Relaxed structures from a DFT study of interstitial Ni in TiO2 (I41/amd)

They can include metastable forms and reference structures, such as a clean host or a free molecule. Learned potentials proposed many of the starting structures, and made any amorphous part.

A periodic cell (NiO48Ti24, charge +2), relaxed in r2SCAN:
73
Lattice="0 0 9.58 -7.5551 7.5551 0 -9.4438 -1.8888 4.79" pbc="T T T"
Ti -3.743 2.874 1.194
Ti -7.47 6.7 1.197
O -9.449 6.558 1.464
O -5.641 2.844 1.595
O -7.57 2.782 3.157
O -3.777 2.839 3.185
O -11.318 6.647 3.157
O -7.576 6.645 3.157
Ti -5.672 -0.939 3.6
Ti -9.444 2.814 3.612
Ti -5.662 2.828 3.599
Ti -9.451 6.613 3.616
O -9.449 0.941 3.983
O -5.657 0.943 3.995
O -1.877 0.946 3.988
O -13.171 4.727 3.995
O -9.431 4.721 3.994
O -5.699 4.718 3.993
O -9.445 -0.918 5.583
O -5.676 -0.941 5.578
O -13.224 2.847 5.571
O -9.455 2.839 5.557
O -5.682 2.834 5.575
O -9.464 6.604 5.56
Ti -5.666 0.945 5.985
Ti -1.9 0.927 5.989
Ti -9.432 0.96 5.996
Ti -13.203 4.738 5.974
Ti -9.445 4.719 5.99
Ti -5.686 4.708 5.97
O -11.324 0.963 6.396
O -7.557 0.963 6.391
O -3.78 0.956 6.392
O -15.088 4.731 6.386
O -11.332 4.737 6.409
O -7.561 4.732 6.41
O -5.665 0.936 7.972
O -1.891 0.891 7.974
O -9.441 0.972 7.974
O -13.226 4.712 7.988
O -9.443 4.71 7.968
O -5.662 4.72 7.985
Ti -11.332 0.944 8.372
Ti -7.551 0.941 8.367
Ti -3.778 0.957 8.364
Ti -15.115 4.722 8.386
Ti -11.35 4.728 8.359
Ti -7.539 4.718 8.358
O -7.557 -0.946 8.782
O -11.361 2.848 8.81
O -7.508 2.847 8.808
O -3.752 2.837 8.78
O -11.37 6.598 8.809
O -7.521 6.594 8.812
O -11.347 0.922 10.376
O -7.569 0.919 10.372
O -3.785 0.977 10.373
O -15.137 4.714 10.362
O -11.282 4.726 10.491
O -7.616 4.723 10.495
Ti -7.59 -0.981 10.773
Ti -11.424 2.747 10.771
Ti -7.458 2.732 10.776
Ni -9.449 4.729 10.768
Ti -11.434 6.719 10.771
O -9.445 2.901 11.048
O -9.457 -0.94 11.184
O -5.696 -0.937 11.175
O -13.25 2.847 11.173
O -11.315 2.797 12.734
O -7.557 -0.968 12.765
Ti -9.446 -0.95 13.157
Ti -13.222 2.839 13.177

A periodic cell (NiO48Ti24, charge +2, atomic moments summing to 1.9 μB), relaxed in r2SCAN:
73
Lattice="0 0 9.58 -7.5551 7.5551 0 -9.4438 -1.8888 4.79" pbc="T T T"
Ti -3.752 2.886 1.176
Ti -7.468 6.701 1.172
O -5.652 2.903 1.573
O -9.434 6.685 1.583
O -7.549 2.801 3.157
O -3.772 2.837 3.156
O -11.318 6.643 3.158
O -7.548 6.632 3.155
Ti -5.653 -0.933 3.586
Ti -9.433 2.737 3.621
Ti -5.662 2.842 3.584
Ti -9.438 6.723 3.624
O -9.434 4.729 3.869
O -9.439 0.913 3.997
O -5.645 0.953 3.98
O -1.863 0.992 3.996
O -13.187 4.736 3.985
O -5.663 4.725 3.982
O -9.418 -0.925 5.575
O -5.68 -0.935 5.563
O -9.446 2.845 5.556
O -5.658 2.844 5.562
O -13.193 2.855 5.556
O -9.443 6.617 5.558
Ti -1.885 0.947 6
Ti -9.426 0.956 6.002
Ti -5.656 0.953 5.963
Ti -13.19 4.744 5.968
Ti -9.433 4.727 5.959
Ti -5.674 4.717 5.966
O -11.32 0.965 6.378
O -7.547 0.97 6.375
O -3.769 0.959 6.375
O -15.089 4.686 6.366
O -7.555 4.734 6.371
O -11.316 4.753 6.376
O -5.656 0.945 7.949
O -9.433 4.718 7.922
O -1.878 0.915 7.962
O -9.434 0.971 7.964
O -13.205 4.731 7.961
O -5.659 4.714 7.957
Ti -7.536 0.932 8.347
Ti -11.338 0.987 8.345
Ti -3.777 0.979 8.345
Ti -7.541 4.711 8.345
Ti -15.104 4.718 8.369
Ti -11.328 4.754 8.351
O -7.541 -0.944 8.761
O -7.502 2.837 8.782
O -3.752 2.85 8.762
O -11.357 2.854 8.785
O -11.351 6.626 8.784
O -7.497 6.606 8.784
O -15.14 4.721 10.344
O -11.354 0.944 10.365
O -7.529 0.924 10.352
O -3.8 0.986 10.354
O -11.149 4.738 10.386
O -7.729 4.726 10.378
Ti -7.469 2.739 10.742
Ti -11.4 6.726 10.744
Ti -7.56 -0.978 10.753
Ti -11.399 2.761 10.75
O -5.664 -0.979 11.152
O -9.439 -0.927 11.167
O -9.434 2.785 11.164
O -13.224 2.904 11.155
Ni -9.437 4.734 11.336
O -7.54 -0.945 12.736
O -11.32 2.821 12.735
Ti -9.421 -0.969 13.134
Ti -13.208 2.859 13.16

A periodic cell (NiO48Ti24, charge +4, atomic moments summing to 1.8 μB), relaxed in r2SCAN:
73
Lattice="0 0 9.58 -7.5551 7.5551 0 -9.4438 -1.8888 4.79" pbc="T T T"
Ti -3.717 2.87 1.197
Ti -7.41 6.717 1.186
O -9.439 6.432 1.459
O -5.621 2.862 1.586
O -7.562 2.733 3.14
O -11.31 6.671 3.139
O -7.572 6.658 3.129
O -3.77 2.835 3.189
Ti -5.682 -0.946 3.605
Ti -9.412 2.718 3.597
Ti -5.641 2.809 3.603
Ti -9.465 6.692 3.596
O -9.422 4.708 3.934
O -9.445 0.895 3.962
O -5.649 0.93 4
O -1.866 0.962 3.962
O -13.127 4.717 4.001
O -5.72 4.701 3.998
O -9.429 2.808 5.518
O -9.472 6.609 5.519
O -5.615 -0.962 5.584
O -9.481 -0.935 5.588
O -13.145 2.847 5.568
O -5.728 2.829 5.581
Ti -9.433 4.707 5.775
Ti -9.412 0.935 6
Ti -5.658 0.933 5.986
Ti -1.906 0.923 5.999
Ti -13.171 4.732 5.967
Ti -5.696 4.689 5.965
O -7.547 0.904 6.383
O -11.307 0.967 6.396
O -3.774 0.99 6.385
O -15.052 4.688 6.35
O -11.204 4.715 6.497
O -7.672 4.71 6.5
O -5.658 0.92 7.969
O -1.893 0.851 7.964
O -9.424 0.983 7.964
O -13.257 4.703 7.978
O -5.612 4.715 7.973
Ti -11.314 0.965 8.35
Ti -7.538 0.901 8.362
Ti -3.779 0.962 8.361
Ti -15.159 4.699 8.397
Ti -11.457 4.738 8.374
Ti -7.409 4.678 8.376
O -9.436 4.71 8.572
O -7.548 -0.971 8.787
O -11.384 2.839 8.811
O -7.463 2.815 8.81
O -3.758 2.833 8.785
O -11.404 6.602 8.812
O -7.481 6.577 8.815
O -11.291 0.909 10.377
O -7.585 0.89 10.381
O -3.743 0.975 10.383
O -15.2 4.683 10.358
Ni -9.437 4.711 10.417
O -11.27 4.718 10.473
O -7.604 4.702 10.473
Ti -7.603 -1.007 10.774
Ti -11.462 2.701 10.76
Ti -7.406 2.68 10.775
Ti -11.472 6.74 10.774
O -9.435 2.989 11.041
O -13.263 2.854 11.138
O -9.458 -0.969 11.186
O -5.701 -0.988 11.165
O -11.299 2.753 12.707
O -7.546 -0.989 12.769
Ti -9.45 -0.998 13.14
Ti -13.153 2.83 13.189

A periodic cell (NiO48Ti24), relaxed in r2SCAN:
73
Lattice="0 0 9.58 -7.5551 7.5551 0 -9.4438 -1.8888 4.79" pbc="T T T"
Ti -3.765 2.847 1.195
Ti -7.512 6.655 1.193
O -5.653 2.812 1.606
O -9.447 6.695 1.585
O -7.552 2.84 3.175
O -3.771 2.839 3.184
O -11.336 6.585 3.179
O -7.551 6.576 3.178
Ti -5.67 -0.946 3.595
Ti -9.45 2.841 3.588
Ti -5.665 2.833 3.595
Ti -9.439 6.6 3.587
O -9.44 0.945 3.984
O -5.658 0.944 3.994
O -1.874 0.944 3.988
O -13.219 4.723 3.997
O -9.426 4.719 4.038
O -5.653 4.72 4
O -9.426 -0.926 5.569
O -5.673 -0.937 5.578
O -13.249 2.838 5.582
O -9.458 2.831 5.578
O -5.687 2.831 5.578
O -9.459 6.618 5.578
Ti -5.665 0.945 5.984
Ti -1.895 0.934 5.977
Ti -9.437 0.96 5.978
Ti -13.214 4.73 5.985
Ti -9.455 4.726 5.984
Ti -5.687 4.715 5.985
O -11.331 0.941 6.385
O -7.554 0.961 6.389
O -3.783 0.954 6.391
O -11.342 4.742 6.387
O -7.554 4.737 6.389
O -15.099 4.779 6.397
O -9.444 4.702 7.93
O -9.441 0.931 7.968
O -5.666 0.936 7.973
O -1.891 0.938 7.968
O -13.22 4.701 7.972
O -5.668 4.718 7.978
Ti -11.328 0.933 8.371
Ti -7.556 0.944 8.371
Ti -3.774 0.948 8.372
Ti -15.101 4.721 8.385
Ti -11.325 4.717 8.383
Ti -7.565 4.726 8.378
O -7.556 -0.95 8.784
O -11.303 2.83 8.792
O -7.56 2.831 8.789
O -3.756 2.838 8.785
O -11.312 6.613 8.789
O -7.573 6.613 8.788
O -11.376 0.932 10.362
O -7.539 0.932 10.362
O -3.812 0.962 10.363
O -15.108 4.722 10.374
O -11.418 4.725 10.385
O -7.486 4.726 10.39
Ti -7.568 -0.957 10.775
Ti -11.382 2.79 10.773
Ti -7.51 2.787 10.775
Ni -9.444 4.732 10.778
Ti -11.379 6.658 10.774
O -9.45 -0.92 11.173
O -5.684 -0.907 11.187
O -13.241 2.806 11.186
O -9.448 2.773 11.157
O -7.562 -0.966 12.763
O -11.336 2.855 12.758
Ti -9.451 -0.934 13.162
Ti -13.234 2.836 13.173

A periodic cell (NiO48Ti24, atomic moments summing to 1.9 μB), relaxed in r2SCAN:
73
Lattice="0 0 9.58 -7.5551 7.5551 0 -9.4438 -1.8888 4.79" pbc="T T T"
Ti -3.758 2.857 1.183
Ti -7.494 6.675 1.188
O -9.451 6.653 1.532
O -5.653 2.82 1.591
O -7.564 2.811 3.158
O -3.78 2.843 3.175
O -11.333 6.605 3.157
O -7.566 6.612 3.159
Ti -5.668 -0.95 3.589
Ti -9.438 2.817 3.589
Ti -5.651 2.823 3.586
Ti -9.437 6.61 3.59
O -9.45 0.935 3.972
O -5.661 0.936 3.983
O -1.887 0.938 3.972
O -13.198 4.716 3.985
O -9.435 4.712 3.997
O -5.685 4.713 3.982
O -9.421 -0.93 5.566
O -5.666 -0.948 5.569
O -13.237 2.832 5.567
O -9.445 2.825 5.556
O -5.675 2.826 5.566
O -9.449 6.606 5.556
Ti -5.671 0.947 5.973
Ti -1.909 0.931 5.976
Ti -9.435 0.959 5.979
Ti -13.207 4.735 5.972
Ti -9.451 4.722 5.972
Ti -5.696 4.709 5.968
O -11.334 0.943 6.378
O -3.778 0.937 6.376
O -7.554 0.951 6.378
O -15.095 4.745 6.382
O -11.333 4.716 6.384
O -7.554 4.718 6.385
O -9.44 4.71 7.944
O -5.662 0.936 7.962
O -1.885 0.913 7.956
O -9.443 0.951 7.96
O -13.22 4.712 7.971
O -5.663 4.718 7.97
Ti -11.323 0.933 8.359
Ti -7.55 0.925 8.357
Ti -3.78 0.935 8.358
Ti -15.097 4.708 8.373
Ti -11.333 4.709 8.357
Ti -7.553 4.709 8.361
O -7.563 -0.951 8.77
O -11.332 2.833 8.784
O -7.543 2.834 8.784
O -3.753 2.832 8.771
O -11.332 6.603 8.784
O -7.555 6.602 8.789
O -11.354 0.922 10.357
O -7.544 0.924 10.355
O -3.809 0.961 10.353
O -15.104 4.714 10.359
O -11.38 4.721 10.408
O -7.529 4.718 10.411
Ti -7.584 -0.972 10.76
Ti -11.408 2.768 10.765
Ti -7.494 2.76 10.763
Ni -9.454 4.734 10.766
Ti -11.405 6.678 10.763
O -9.444 2.808 11.111
O -9.444 -0.946 11.167
O -5.688 -0.917 11.174
O -13.241 2.799 11.169
O -11.326 2.825 12.736
O -7.556 -0.975 12.755
Ti -9.444 -0.954 13.148
Ti -13.228 2.824 13.165

A periodic cell (NiO48Ti24, charge +1, atomic moments summing to 1 μB), relaxed in r2SCAN:
73
Lattice="0 0 9.58 -7.5551 7.5551 0 -9.4438 -1.8888 4.79" pbc="T T T"
Ti -3.757 2.857 1.194
Ti -7.494 6.677 1.195
O -9.447 6.652 1.544
O -5.647 2.822 1.602
O -7.559 2.816 3.168
O -3.774 2.842 3.185
O -11.33 6.608 3.168
O -7.56 6.605 3.168
Ti -5.674 -0.942 3.598
Ti -9.444 2.828 3.596
Ti -5.66 2.829 3.595
Ti -9.446 6.615 3.597
O -9.45 0.944 3.985
O -5.656 0.944 3.996
O -1.874 0.944 3.986
O -13.199 4.724 3.997
O -9.429 4.721 4.009
O -5.676 4.718 3.995
O -9.424 -0.92 5.576
O -5.672 -0.94 5.578
O -13.238 2.841 5.577
O -9.454 2.836 5.567
O -5.685 2.832 5.577
O -9.46 6.611 5.567
Ti -5.668 0.945 5.985
Ti -1.901 0.93 5.986
Ti -9.434 0.962 5.987
Ti -13.207 4.734 5.981
Ti -9.446 4.724 5.983
Ti -5.686 4.71 5.98
O -11.329 0.948 6.391
O -7.555 0.961 6.39
O -3.782 0.952 6.391
O -11.334 4.736 6.398
O -7.558 4.736 6.399
O -15.09 4.76 6.392
O -5.666 0.936 7.972
O -1.891 0.916 7.97
O -9.441 0.951 7.971
O -13.221 4.705 7.981
O -9.443 4.708 7.954
O -5.667 4.722 7.981
Ti -11.329 0.94 8.372
Ti -7.553 0.938 8.372
Ti -3.779 0.952 8.371
Ti -15.106 4.718 8.385
Ti -11.336 4.722 8.37
Ti -7.552 4.722 8.372
O -7.56 -0.949 8.783
O -11.323 2.837 8.799
O -7.541 2.837 8.797
O -3.753 2.838 8.783
O -11.334 6.606 8.798
O -7.555 6.606 8.8
O -11.369 0.924 10.367
O -7.545 0.926 10.365
O -3.808 0.968 10.365
O -15.115 4.717 10.368
O -11.378 4.724 10.421
O -7.53 4.724 10.424
Ti -7.579 -0.967 10.773
Ti -11.4 2.772 10.774
Ti -7.488 2.764 10.773
Ni -9.453 4.733 10.771
Ti -11.404 6.682 10.773
O -9.446 2.813 11.122
O -9.452 -0.927 11.18
O -5.69 -0.912 11.184
O -13.247 2.814 11.18
O -11.328 2.833 12.747
O -7.559 -0.969 12.766
Ti -9.446 -0.94 13.161
Ti -13.227 2.837 13.174

A periodic cell (NiO48Ti24, charge +3, atomic moments summing to 1 μB), relaxed in r2SCAN:
73
Lattice="0 0 9.58 -7.5551 7.5551 0 -9.4438 -1.8888 4.79" pbc="T T T"
Ti -3.725 2.874 1.198
Ti -7.434 6.719 1.197
O -9.449 6.46 1.466
O -5.631 2.845 1.594
O -7.576 2.776 3.148
O -11.314 6.658 3.146
O -7.587 6.656 3.146
O -3.777 2.844 3.19
Ti -5.685 -0.935 3.61
Ti -5.656 2.824 3.608
Ti -9.435 2.807 3.657
Ti -9.461 6.634 3.657
O -9.446 0.932 4
O -5.658 0.944 4.001
O -1.882 0.956 3.999
O -13.164 4.726 3.994
O -9.433 4.721 4.002
O -5.707 4.719 3.992
O -9.485 -0.924 5.599
O -5.676 -0.942 5.579
O -13.209 2.846 5.57
O -9.447 2.841 5.573
O -5.683 2.835 5.578
O -9.467 6.605 5.572
Ti -5.667 0.945 5.991
Ti -1.906 0.935 6.004
Ti -9.427 0.951 6.008
Ti -13.202 4.738 5.962
Ti -9.441 4.719 6
Ti -5.685 4.705 5.96
O -7.558 0.949 6.394
O -11.32 0.98 6.407
O -3.78 0.968 6.394
O -15.086 4.707 6.378
O -11.33 4.736 6.4
O -7.562 4.735 6.399
O -5.666 0.935 7.975
O -1.894 0.882 7.975
O -9.44 0.982 7.978
O -13.246 4.716 7.976
O -9.443 4.713 8.012
O -5.641 4.717 7.973
Ti -11.389 4.734 8.321
Ti -7.499 4.717 8.322
Ti -7.551 0.939 8.369
Ti -11.33 0.953 8.373
Ti -3.782 0.957 8.367
Ti -15.129 4.724 8.398
O -7.564 -0.944 8.787
O -7.493 2.85 8.811
O -3.755 2.834 8.787
O -11.377 2.855 8.814
O -11.39 6.595 8.812
O -7.505 6.59 8.816
O -11.309 0.926 10.387
O -7.6 0.918 10.378
O -3.744 0.974 10.381
O -15.146 4.712 10.359
O -11.265 4.726 10.462
O -7.627 4.72 10.462
Ni -9.446 4.724 10.613
Ti -7.609 -0.985 10.774
Ti -11.457 2.728 10.772
Ti -7.418 2.711 10.776
Ti -11.474 6.736 10.775
O -9.441 2.988 11.049
O -9.461 -0.954 11.194
O -5.706 -0.944 11.172
O -13.248 2.864 11.166
O -11.302 2.786 12.724
O -7.558 -0.967 12.769
Ti -9.451 -0.952 13.161
Ti -13.205 2.834 13.189

A periodic cell (NiO48Ti24, charge +3, atomic moments summing to 1 μB), relaxed in r2SCAN:
73
Lattice="0 0 9.58 -7.5551 7.5551 0 -9.4438 -1.8888 4.79" pbc="T T T"
Ni -5.63 4.726 0.923
Ti -3.62 2.703 1.19
Ti -7.642 6.753 1.187
O -5.632 2.928 1.459
O -9.441 6.586 1.586
O -3.755 2.747 3.141
O -7.512 2.772 3.13
O -7.503 6.689 3.141
O -11.292 6.599 3.178
Ti -5.633 -0.982 3.558
Ti -5.623 2.736 3.564
Ti -9.398 2.851 3.595
Ti -9.419 6.622 3.598
O -5.619 4.724 3.91
O -5.649 0.913 3.958
O -1.841 0.949 3.997
O -9.397 0.962 3.988
O -13.093 4.71 4.031
O -9.329 4.735 3.994
O -5.629 2.831 5.502
O -9.402 -0.893 5.582
O -5.651 -0.91 5.583
O -9.362 2.864 5.564
O -9.375 6.609 5.58
O -13.243 2.834 5.696
Ti -5.625 4.725 5.772
Ti -9.366 1 5.979
Ti -5.611 0.962 5.991
Ti -1.853 0.952 5.977
Ti -9.365 4.747 5.978
Ti -13.063 4.845 5.979
O -15.072 4.638 6.243
O -3.742 0.937 6.377
O -11.265 0.989 6.379
O -7.505 0.985 6.391
O -11.248 4.711 6.36
O -7.407 4.735 6.466
O -13.193 4.785 7.923
O -1.852 0.941 7.955
O -9.409 0.955 7.969
O -5.621 1.011 7.959
O -9.415 4.718 7.965
Ti -11.284 0.944 8.384
Ti -3.73 0.928 8.355
Ti -7.514 0.987 8.352
Ti -11.308 4.715 8.381
Ti -15.085 4.823 8.358
Ti -7.557 4.75 8.367
O -5.627 4.729 8.492
O -7.494 -0.91 8.747
O -11.352 2.83 8.781
O -3.64 2.832 8.813
O -7.595 2.853 8.813
O -11.288 6.604 8.778
O -7.61 6.622 8.815
O -15.098 4.736 10.293
O -7.51 0.921 10.37
O -3.764 0.904 10.367
O -11.349 0.958 10.367
O -11.37 4.702 10.353
O -7.462 4.732 10.486
Ti -7.537 -0.954 10.78
Ti -7.643 2.723 10.765
Ti -11.34 2.82 10.766
Ti -11.337 6.564 10.766
O -9.457 2.868 11.145
O -5.645 -0.955 11.181
O -9.41 -0.903 11.17
O -13.298 2.837 11.256
O -7.528 -1.026 12.749
O -11.284 2.842 12.75
Ti -9.416 -0.916 13.146
Ti -13.147 2.812 13.158

A periodic cell (NiO48Ti24), relaxed in r2SCAN:
73
Lattice="0 0 9.58 -7.5551 7.5551 0 -9.4438 -1.8888 4.79" pbc="T T T"
Ti -3.823 2.826 1.182
Ti -7.549 6.636 1.199
O -5.665 2.842 1.594
O -9.433 6.657 1.598
O -7.534 2.866 3.182
O -3.766 2.873 3.167
O -11.317 6.638 3.185
O -7.543 6.638 3.187
Ti -5.646 -0.897 3.585
Ti -9.426 2.869 3.588
Ti -5.654 2.874 3.596
Ti -9.435 6.651 3.587
O -9.42 0.977 4.001
O -5.627 0.991 3.991
O -1.876 0.988 3.977
O -13.185 4.763 3.997
O -9.435 4.762 3.995
O -5.645 4.761 3.995
O -9.446 -0.908 5.582
O -5.715 -0.878 5.565
O -13.295 2.869 5.588
O -9.352 2.868 5.585
O -5.657 2.876 5.577
O -9.377 6.673 5.564
Ti -9.367 0.939 5.986
Ti -5.629 0.991 5.985
Ti -1.856 0.996 5.98
Ti -13.256 4.803 5.98
Ti -9.383 4.8 5.983
Ti -5.643 4.767 5.993
Ni -11.327 3.083 6.107
O -11.314 1.049 6.376
O -7.525 0.985 6.395
O -3.756 0.963 6.387
O -15.12 4.799 6.399
O -7.518 4.802 6.4
O -11.319 4.941 6.352
O -9.42 0.966 7.965
O -5.641 0.986 7.975
O -1.864 0.966 7.965
O -13.21 4.737 7.974
O -9.418 4.736 7.97
O -5.646 4.741 7.972
Ti -11.32 0.974 8.369
Ti -7.532 0.979 8.391
Ti -3.753 0.962 8.372
Ti -11.321 4.725 8.37
Ti -15.099 4.754 8.387
Ti -7.542 4.76 8.384
O -7.52 -0.905 8.787
O -11.297 2.854 8.84
O -7.528 2.868 8.789
O -3.735 2.863 8.789
O -11.305 6.648 8.788
O -7.531 6.648 8.791
O -11.336 0.975 10.372
O -7.556 0.982 10.369
O -3.759 0.976 10.37
O -15.099 4.765 10.369
O -11.326 4.76 10.366
O -7.542 4.759 10.377
Ti -7.529 -0.905 10.773
Ti -11.326 2.869 10.786
Ti -7.561 2.868 10.772
Ti -11.313 6.627 10.764
O -9.42 -0.884 11.182
O -5.648 -0.884 11.179
O -13.208 2.891 11.186
O -9.427 2.885 11.182
O -7.536 -0.92 12.762
O -11.312 2.848 12.751
Ti -9.424 -0.91 13.159
Ti -13.205 2.867 13.173

A periodic cell (NiO96Ti48, charge +2), relaxed in r2SCAN:
145
Lattice="0 -7.5551 9.58 0 7.5551 9.58 -11.3326 -7.5551 0" pbc="T T T"
O -3.722 -2.833 0.916
Ti -11.235 -8.406 1.198
Ti -7.593 -4.722 1.191
O -1.889 -1 1.477
O -5.693 -4.722 1.601
O -3.762 -4.765 3.163
O -7.555 -4.718 3.19
O -3.762 -0.902 3.163
O -0.015 -0.901 3.163
Ti -9.432 -8.496 3.608
Ti -9.445 -4.72 3.602
Ti -5.679 -4.724 3.609
Ti -5.679 -0.941 3.609
Ti -1.891 -0.925 3.632
O -9.441 -6.608 3.999
O -5.664 -6.613 4
O -5.634 -2.833 3.992
O -1.886 -2.833 3.994
O -1.887 0.955 3.993
O -9.445 -8.5 5.577
O -9.45 -4.722 5.585
O -5.673 -4.72 5.578
O -1.892 -4.727 5.568
O -5.673 -0.945 5.578
O -1.893 -0.939 5.568
O -1.893 2.838 5.584
Ti -9.447 -10.388 5.983
Ti -9.437 -6.609 5.987
Ti -5.677 -6.613 5.987
Ti -9.422 -2.833 5.981
Ti -5.667 -2.833 5.984
Ti -1.89 -2.834 5.986
Ti -1.89 0.964 5.99
O -7.557 -6.609 6.393
O -3.779 -6.604 6.393
O -11.33 -2.832 6.407
O -7.553 -2.832 6.391
O -3.778 -2.831 6.384
O -0.004 -2.831 6.383
O -3.779 0.942 6.393
O -0.003 0.942 6.392
O -9.453 -10.389 7.968
O -9.445 -6.609 7.974
O -5.668 -6.613 7.974
O -1.89 -6.647 7.974
O -9.434 -2.833 7.983
O -5.661 -2.834 7.969
O -1.89 -2.834 7.962
O -5.669 0.945 7.974
O -1.891 0.979 7.974
O -1.89 4.721 7.977
Ti -11.311 -2.833 8.341
Ti -7.574 -10.387 8.384
Ti -11.331 -6.617 8.362
Ti -7.558 -6.609 8.383
Ti -3.785 -6.601 8.362
Ti -7.542 -2.831 8.385
Ti -3.779 -2.831 8.364
Ti -0.004 -2.832 8.364
Ti -7.558 0.946 8.383
Ti -3.785 0.938 8.362
O -7.567 -8.499 8.789
O -3.82 -8.515 8.81
O -11.29 -4.705 8.81
O -7.541 -4.721 8.79
O -3.768 -4.723 8.779
O -0.007 -4.724 8.779
O -11.291 -0.96 8.81
O -7.541 -0.944 8.79
O -3.768 -0.942 8.779
O -0.008 -0.942 8.778
O -3.82 2.849 8.81
O -7.571 -10.388 10.369
O -7.557 -6.61 10.371
O -3.78 -6.584 10.372
O -0.002 -6.584 10.371
O -7.545 -2.832 10.371
O -3.78 -2.833 10.359
O -0.002 -2.833 10.358
O -7.557 0.945 10.371
O -3.78 0.919 10.371
O -0.002 0.919 10.371
O -0.058 4.723 10.497
Ti -7.593 -8.5 10.771
Ti -3.876 -8.403 10.777
Ti -11.233 -4.817 10.778
Ti -7.516 -4.722 10.772
Ti -3.77 -4.694 10.779
Ti -0.005 -4.695 10.778
Ti -3.771 -0.971 10.778
Ti -0.006 -0.973 10.778
Ti -7.516 -0.945 10.773
Ti -3.875 2.74 10.777
Ni -1.89 4.723 10.774
O -1.889 2.892 11.058
O -9.453 -12.272 11.187
O -9.454 -8.501 11.186
O -5.694 -8.496 11.181
O -9.417 -4.722 11.18
O -5.657 -4.716 11.188
O -1.889 -4.708 11.182
O -1.889 -0.955 11.182
O -9.417 -0.939 11.181
O -5.657 -0.946 11.188
O -0.015 2.79 12.742
O -7.556 -8.506 12.77
O -7.554 -4.717 12.771
O -3.775 -4.712 12.764
O -0.001 -4.713 12.764
O -7.554 -0.951 12.771
O -3.775 -0.957 12.764
O -0.001 -0.956 12.763
Ti -9.445 -8.501 13.181
Ti -9.431 -4.724 13.188
Ti -5.665 -4.719 13.182
Ti -1.888 -4.712 13.171
Ti -1.888 -0.956 13.171
Ti -5.665 -0.946 13.182
Ti -1.889 2.811 13.21
O -9.443 -10.388 13.586
O -9.442 -6.613 13.579
O -5.666 -6.608 13.58
O -9.472 -2.833 13.571
O -5.662 -2.833 13.586
O -1.886 -2.833 13.586
O -1.887 0.934 13.572
O -9.45 -8.498 15.165
O -9.444 -4.72 15.157
O -5.667 -4.722 15.166
O -5.667 -0.943 15.166
O -1.892 -0.948 15.163
Ti -9.437 -6.613 15.567
Ti -5.676 -6.608 15.567
Ti -5.691 -2.833 15.563
Ti -1.891 -2.833 15.569
Ti -1.89 0.924 15.571
O -7.557 -6.609 15.973
O -7.561 -2.831 15.971
O -3.784 -2.831 15.988
O -0.003 0.951 15.973
O -9.446 -6.614 17.554
O -5.679 -2.834 17.563
Ti -11.33 -6.603 17.943
Ti -3.803 -2.831 17.923
O -7.568 -4.721 18.369
